Relaxed structures: YbCuSb2

Films of YbCuSb2 were cut with (100) or (101) faces. Each has the bulk's composition, and bare surfaces. The in-plane lattice was held at the bulk's, and all atoms relaxed.

YbCuSb2 (P4/nmm), relaxed in r2SCAN:
{"group": "P4/nmm", "origin": 2, "cell": {"a": 4.326, "c": 9.724}, "sites": [["Cu", "2a", 0.25, 0.75, 0], ["Sb", "2b", 0.25, 0.75, 0.5], ["Sb", "2c", 0.25, 0.25, 0.1527], ["Yb", "2c", 0.25, 0.25, 0.7551]]}

YbCuSb2 (P4/nmm), relaxed in PBEsol:
{"group": "P4/nmm", "origin": 2, "cell": {"a": 4.296, "c": 9.417}, "sites": [["Cu", "2a", 0.25, 0.75, 0], ["Sb", "2b", 0.25, 0.75, 0.5], ["Sb", "2c", 0.25, 0.25, 0.1592], ["Yb", "2c", 0.25, 0.25, 0.7574]]}

The (100) surface of YbCuSb2 (P4/nmm), 12.9 Å film, relaxed in r2SCAN:
24
Lattice="4.3265 0 0 0 9.7222 0 0 0 23.74" pbc="T T F"
Sb 2.163 8.679 6.155
Sb 0 4.858 6.399
Yb 2.163 2.264 6.609
Cu 0 0.043 6.791
Sb 2.163 4.823 8.378
Yb 0 7.34 8.476
Cu 2.163 9.701 8.607
Sb 0 1.603 8.764
Sb 2.163 8.227 10.737
Cu 0 0.009 10.839
Yb 2.163 2.361 10.86
Sb 0 4.891 10.869
Sb 2.163 4.831 12.871
Yb 0 7.361 12.88
Cu 2.163 9.713 12.901
Sb 0 1.495 13.003
Sb 2.163 8.119 14.976
Cu 0 0.022 15.133
Yb 2.163 2.382 15.264
Sb 0 4.899 15.362
Cu 2.163 9.68 16.95
Yb 0 7.459 17.131
Sb 2.163 4.864 17.341
Sb 0 1.043 17.585

The (100) surface of YbCuSb2 (P4/nmm), 12.9 Å film, relaxed in PBEsol:
24
Lattice="4.2964 0 0 0 9.4149 0 0 0 23.74" pbc="T T F"
Sb 2.148 8.263 6.273
Sb 0 4.737 6.481
Yb 2.148 2.177 6.597
Cu 0 0.029 6.807
Sb 2.148 4.669 8.476
Yb 0 7.12 8.572
Cu 2.148 9.41 8.664
Sb 0 1.625 8.757
Cu 0 0.008 10.805
Yb 2.148 2.277 10.848
Sb 2.148 7.912 10.777
Sb 0 4.732 10.851
Sb 2.148 4.683 12.889
Yb 0 7.138 12.892
Cu 2.148 9.407 12.935
Sb 0 1.503 12.963
Sb 2.148 7.79 14.984
Cu 0 0.005 15.076
Yb 2.148 2.295 15.168
Sb 0 4.746 15.264
Cu 2.148 9.386 16.933
Yb 0 7.237 17.143
Sb 2.148 4.678 17.26
Sb 0 1.152 17.467

The (101) surface of YbCuSb2 (P4/nmm), 11.7 Å film, relaxed in r2SCAN:
24
Lattice="10.641 0 0 0 4.3265 0 0 0 24.0181" pbc="T T F"
Sb 8.819 0 6.41
Sb 4.145 0 6.911
Cu 9.572 2.163 7.392
Yb 6.69 2.163 8.014
Yb 1.123 0 8.092
Sb 3.571 2.163 8.768
Cu 8.794 0 9.072
Sb 10.205 2.163 9.823
Sb 6.545 0 10.366
Sb 2.496 0 11.086
Cu 7.897 2.163 11.058
Yb 4.854 2.163 11.915
Yb 10.015 0 12.103
Sb 1.732 2.163 12.932
Cu 6.972 0 12.96
Sb 8.324 2.163 13.652
Sb 4.664 0 14.195
Cu 6.075 2.163 14.946
Sb 0.657 0 15.25
Yb 3.105 2.163 15.926
Yb 8.179 0 16.004
Cu 5.297 0 16.627
Sb 0.084 2.163 17.107
Sb 6.05 2.163 17.609

The (101) surface of YbCuSb2 (P4/nmm), 11.7 Å film, relaxed in PBEsol:
24
Lattice="10.3488 0 0 0 4.2964 0 0 0 24.0181" pbc="T T F"
Sb 8.577 0 6.468
Sb 4.154 0 7.034
Cu 9.398 2.148 7.425
Yb 1.138 0 8.09
Yb 6.566 2.148 8.082
Sb 3.497 2.148 8.881
Cu 8.594 0 9.121
Sb 10.03 2.148 9.863
Sb 6.336 0 10.383
Cu 7.707 2.148 11.041
Sb 2.46 0 11.07
Yb 4.732 2.148 11.947
Yb 9.729 0 12.071
Sb 1.652 2.148 12.948
Cu 6.754 0 12.977
Sb 8.125 2.148 13.635
Sb 4.431 0 14.155
Cu 5.867 2.148 14.897
Sb 0.615 0 15.137
Yb 7.895 0 15.936
Yb 2.974 2.148 15.928
Cu 5.063 0 16.593
Sb 10.307 2.148 16.984
Sb 5.883 2.148 17.55
